Relaxed structures: HfTiS4

Biaxial strain was applied to HfTiS4 in the (0001) plane. Positive strain is tensile. The atoms and the rest of the lattice relaxed, so that the only stress is the imposed one.

HfTiS4 (P-3m1), -2% biaxial strain in the (0001) plane, relaxed in r2SCAN+D3(BJ) (VASP):
{"group": "P-3m1", "cell": {"a": 3.452, "c": 11.63}, "sites": [["Hf", "1b", 0, 0, 0.5], ["S", "2d", "1/3", "2/3", 0.1192], ["S", "2d", "1/3", "2/3", 0.6295], ["Ti", "1a", 0, 0, 0]]}

HfTiS4 (P-3m1), -2% biaxial strain in the (0001) plane, relaxed in rev-vdW-DF2 (VASP):
{"group": "P-3m1", "cell": {"a": 3.443, "c": 11.556}, "sites": [["Hf", "1b", 0, 0, 0.5], ["S", "2d", "1/3", "2/3", 0.1213], ["S", "2d", "1/3", "2/3", 0.6323], ["Ti", "1a", 0, 0, 0]]}

HfTiS4 (P-3m1), -2% biaxial strain in the (0001) plane, relaxed in LDA (GPAW):
{"group": "P-3m1", "cell": {"a": 3.382, "c": 11.111}, "sites": [["Hf", "1b", 0, 0, 0.5], ["S", "2d", "1/3", "2/3", 0.1256], ["S", "2d", "1/3", "2/3", 0.6376], ["Ti", "1a", 0, 0, 0]]}

HfTiS4 (P-3m1), -2% biaxial strain in the (0001) plane, relaxed in optB88-vdW (CP2K):
{"group": "P-3m1", "cell": {"a": 3.465, "c": 11.682}, "sites": [["Hf", "1b", 0, 0, 0.5], ["S", "2d", "1/3", "2/3", 0.12], ["S", "2d", "1/3", "2/3", 0.6301], ["Ti", "1a", 0, 0, 0]]}

HfTiS4 (P-3m1), -1% biaxial strain in the (0001) plane, relaxed in r2SCAN+D3(BJ) (VASP):
{"group": "P-3m1", "cell": {"a": 3.487, "c": 11.584}, "sites": [["Hf", "1b", 0, 0, 0.5], ["S", "2d", "1/3", "2/3", 0.1184], ["S", "2d", "1/3", "2/3", 0.6287], ["Ti", "1a", 0, 0, 0]]}

HfTiS4 (P-3m1), -1% biaxial strain in the (0001) plane, relaxed in rev-vdW-DF2 (VASP):
{"group": "P-3m1", "cell": {"a": 3.479, "c": 11.511}, "sites": [["Hf", "1b", 0, 0, 0.5], ["S", "2d", "1/3", "2/3", 0.1205], ["S", "2d", "1/3", "2/3", 0.6315], ["Ti", "1a", 0, 0, 0]]}

HfTiS4 (P-3m1), -1% biaxial strain in the (0001) plane, relaxed in LDA (GPAW):
{"group": "P-3m1", "cell": {"a": 3.416, "c": 11.086}, "sites": [["Hf", "1b", 0, 0, 0.5], ["S", "2d", "1/3", "2/3", 0.1245], ["S", "2d", "1/3", "2/3", 0.6365], ["Ti", "1a", 0, 0, 0]]}

HfTiS4 (P-3m1), -1% biaxial strain in the (0001) plane, relaxed in optB88-vdW (CP2K):
{"group": "P-3m1", "cell": {"a": 3.501, "c": 11.626}, "sites": [["Hf", "1b", 0, 0, 0.5], ["S", "2d", "1/3", "2/3", 0.1193], ["S", "2d", "1/3", "2/3", 0.6294], ["Ti", "1a", 0, 0, 0]]}

HfTiS4 (P-3m1), +1% biaxial strain in the (0001) plane, relaxed in r2SCAN+D3(BJ) (VASP):
{"group": "P-3m1", "cell": {"a": 3.558, "c": 11.485}, "sites": [["Hf", "1b", 0, 0, 0.5], ["S", "2d", "1/3", "2/3", 0.1169], ["S", "2d", "1/3", "2/3", 0.6272], ["Ti", "1a", 0, 0, 0]]}

HfTiS4 (P-3m1), +1% biaxial strain in the (0001) plane, relaxed in rev-vdW-DF2 (VASP):
{"group": "P-3m1", "cell": {"a": 3.549, "c": 11.417}, "sites": [["Hf", "1b", 0, 0, 0.5], ["S", "2d", "1/3", "2/3", 0.1189], ["S", "2d", "1/3", "2/3", 0.6299], ["Ti", "1a", 0, 0, 0]]}

HfTiS4 (P-3m1), +1% biaxial strain in the (0001) plane, relaxed in LDA (GPAW):
{"group": "P-3m1", "cell": {"a": 3.485, "c": 11.036}, "sites": [["Hf", "1b", 0, 0, 0.5], ["S", "2d", "1/3", "2/3", 0.1222], ["S", "2d", "1/3", "2/3", 0.6342], ["Ti", "1a", 0, 0, 0]]}

HfTiS4 (P-3m1), +1% biaxial strain in the (0001) plane, relaxed in optB88-vdW (CP2K):
{"group": "P-3m1", "cell": {"a": 3.571, "c": 11.515}, "sites": [["Hf", "1b", 0, 0, 0.5], ["S", "2d", "1/3", "2/3", 0.1179], ["S", "2d", "1/3", "2/3", 0.628], ["Ti", "1a", 0, 0, 0]]}

HfTiS4 (P-3m1), +2% biaxial strain in the (0001) plane, relaxed in r2SCAN+D3(BJ) (VASP):
{"group": "P-3m1", "cell": {"a": 3.593, "c": 11.432}, "sites": [["Hf", "1b", 0, 0, 0.5], ["S", "2d", "1/3", "2/3", 0.1161], ["S", "2d", "1/3", "2/3", 0.6264], ["Ti", "1a", 0, 0, 0]]}

HfTiS4 (P-3m1), +2% biaxial strain in the (0001) plane, relaxed in rev-vdW-DF2 (VASP):
{"group": "P-3m1", "cell": {"a": 3.584, "c": 11.365}, "sites": [["Hf", "1b", 0, 0, 0.5], ["S", "2d", "1/3", "2/3", 0.1181], ["S", "2d", "1/3", "2/3", 0.6291], ["Ti", "1a", 0, 0, 0]]}

HfTiS4 (P-3m1), +2% biaxial strain in the (0001) plane, relaxed in LDA (GPAW):
{"group": "P-3m1", "cell": {"a": 3.52, "c": 10.997}, "sites": [["Hf", "1b", 0, 0, 0.5], ["S", "2d", "1/3", "2/3", 0.1212], ["S", "2d", "1/3", "2/3", 0.6332], ["Ti", "1a", 0, 0, 0]]}

HfTiS4 (P-3m1), +2% biaxial strain in the (0001) plane, relaxed in optB88-vdW (CP2K):
{"group": "P-3m1", "cell": {"a": 3.607, "c": 11.454}, "sites": [["Hf", "1b", 0, 0, 0.5], ["S", "2d", "1/3", "2/3", 0.1172], ["S", "2d", "1/3", "2/3", 0.6273], ["Ti", "1a", 0, 0, 0]]}

HfTiS4 (P-3m1), +2% biaxial strain in the (0001) plane, other dimensions held, relaxed in r2SCAN+D3(BJ) (VASP):
{"group": "P-3m1", "cell": {"a": 3.593, "c": 11.535}, "sites": [["Hf", "1b", 0, 0, 0.5], ["S", "2d", "1/3", "2/3", 0.1152], ["S", "2d", "1/3", "2/3", 0.6254], ["Ti", "1a", 0, 0, 0]]}

HfTiS4 (P-3m1), +2% biaxial strain in the (0001) plane, other dimensions held, relaxed in rev-vdW-DF2 (VASP):
{"group": "P-3m1", "cell": {"a": 3.584, "c": 11.465}, "sites": [["Hf", "1b", 0, 0, 0.5], ["S", "2d", "1/3", "2/3", 0.1172], ["S", "2d", "1/3", "2/3", 0.6281], ["Ti", "1a", 0, 0, 0]]}

HfTiS4 (P-3m1), +2% biaxial strain in the (0001) plane, other dimensions held, relaxed in LDA (GPAW):
{"group": "P-3m1", "cell": {"a": 3.52, "c": 11.064}, "sites": [["Hf", "1b", 0, 0, 0.5], ["S", "2d", "1/3", "2/3", 0.1206], ["S", "2d", "1/3", "2/3", 0.6325], ["Ti", "1a", 0, 0, 0]]}

HfTiS4 (P-3m1), +2% biaxial strain in the (0001) plane, other dimensions held, relaxed in optB88-vdW (CP2K):
{"group": "P-3m1", "cell": {"a": 3.607, "c": 11.57}, "sites": [["Hf", "1b", 0, 0, 0.5], ["S", "2d", "1/3", "2/3", 0.1162], ["S", "2d", "1/3", "2/3", 0.6262], ["Ti", "1a", 0, 0, 0]]}
